Relaxed structures: W

In pure W, every W atom was replaced by Ti or Nb. Each began in the structure of W, and the atoms and the lattice relaxed within its symmetry.

W (Im-3m), relaxed in LDA (Quantum ESPRESSO):
{"group": "Im-3m", "cell": {"a": 3.132}, "sites": [["W", "2a", 0, 0, 0]]}

W (Im-3m), relaxed in PBEsol (VASP):
{"group": "Im-3m", "cell": {"a": 3.144}, "sites": [["W", "2a", 0, 0, 0]]}

Nb (Im-3m), relaxed in LDA (Quantum ESPRESSO):
{"group": "Im-3m", "cell": {"a": 3.246}, "sites": [["Nb", "2a", 0, 0, 0]]}
